Relaxed structures: Ga2Al4N3Sb3

In Ga2Al4N3Sb3, every Ga atom was replaced by B or In. Each began in the structure of Ga2Al4N3Sb3, and the atoms and the lattice relaxed within its symmetry.

B2Al4N3Sb3 (P3m1), unstable to distortion according to a learned potential, relaxed in r2SCAN+rVV10:
{"group": "P3m1", "cell": {"a": 3.008, "c": 24.454}, "sites": [["Al", "1a", 0, 0, 0.4312], ["Al", "1a", 0, 0, 0.9186], ["Al", "1c", "2/3", "1/3", 0.3265], ["Al", "1c", "2/3", "1/3", 0.6805], ["B", "1a", 0, 0, 0.2404], ["B", "1c", "2/3", "1/3", 0.0163], ["N", "1a", 0, 0, 0.2993], ["N", "1a", 0, 0, 0.9978], ["N", "1c", "2/3", "1/3", 0.402], ["Sb", "1a", 0, 0, 0.5408], ["Sb", "1c", "2/3", "1/3", 0.1129], ["Sb", "1c", "2/3", "1/3", 0.7936]]}

B2Al4N3Sb3 (P3m1), unstable to distortion according to a learned potential, relaxed in rVV10:
{"group": "P3m1", "cell": {"a": 3.059, "c": 24.876}, "sites": [["Al", "1a", 0, 0, 0.4293], ["Al", "1a", 0, 0, 0.9214], ["Al", "1c", "2/3", "1/3", 0.3255], ["Al", "1c", "2/3", "1/3", 0.6801], ["B", "1a", 0, 0, 0.2405], ["B", "1c", "2/3", "1/3", 0.0185], ["N", "1a", 0, 0, 0.2984], ["N", "1a", 0, 0, 0.9998], ["N", "1c", "2/3", "1/3", 0.4003], ["Sb", "1a", 0, 0, 0.5383], ["Sb", "1c", "2/3", "1/3", 0.1143], ["Sb", "1c", "2/3", "1/3", 0.7937]]}

In2Al4N3Sb3 (P3m1), unstable to distortion according to a learned potential, relaxed in rVV10:
{"group": "P3m1", "cell": {"a": 3.298, "c": 25.138}, "sites": [["Al", "1a", 0, 0, 0.4482], ["Al", "1a", 0, 0, 0.877], ["Al", "1c", "2/3", "1/3", 0.3563], ["Al", "1c", "2/3", "1/3", 0.6613], ["In", "1a", 0, 0, 0.2419], ["In", "1c", "2/3", "1/3", 0.9907], ["N", "1a", 0, 0, 0.3425], ["N", "1a", 0, 0, 0.9494], ["N", "1c", "2/3", "1/3", 0.4355], ["Sb", "1a", 0, 0, 0.5649], ["Sb", "1c", "2/3", "1/3", 0.1049], ["Sb", "1c", "2/3", "1/3", 0.7872]]}

In2Al4N3Sb3 (P3m1), held on the lattice of Ga2Al4N3Sb3, relaxed in r2SCAN+rVV10:
{"group": "P3m1", "cell": {"a": 3.122, "c": 24.905}, "sites": [["Al", "1a", 0, 0, 0.4501], ["Al", "1a", 0, 0, 0.881], ["Al", "1c", "2/3", "1/3", 0.353], ["Al", "1c", "2/3", "1/3", 0.6666], ["In", "1a", 0, 0, 0.2406], ["In", "1c", "2/3", "1/3", 0.9964], ["N", "1a", 0, 0, 0.3346], ["N", "1a", 0, 0, 0.9534], ["N", "1c", "2/3", "1/3", 0.4316], ["Sb", "1a", 0, 0, 0.5628], ["Sb", "1c", "2/3", "1/3", 0.1086], ["Sb", "1c", "2/3", "1/3", 0.7813]]}

In2Al4N3Sb3 (P3m1), held on the lattice of Ga2Al4N3Sb3, relaxed in rVV10:
{"group": "P3m1", "cell": {"a": 3.181, "c": 25.332}, "sites": [["Al", "1a", 0, 0, 0.4501], ["Al", "1a", 0, 0, 0.8787], ["Al", "1c", "2/3", "1/3", 0.3541], ["Al", "1c", "2/3", "1/3", 0.6673], ["In", "1a", 0, 0, 0.2407], ["In", "1c", "2/3", "1/3", 0.9935], ["N", "1a", 0, 0, 0.3371], ["N", "1a", 0, 0, 0.9502], ["N", "1c", "2/3", "1/3", 0.433], ["Sb", "1a", 0, 0, 0.5635], ["Sb", "1c", "2/3", "1/3", 0.1064], ["Sb", "1c", "2/3", "1/3", 0.7854]]}
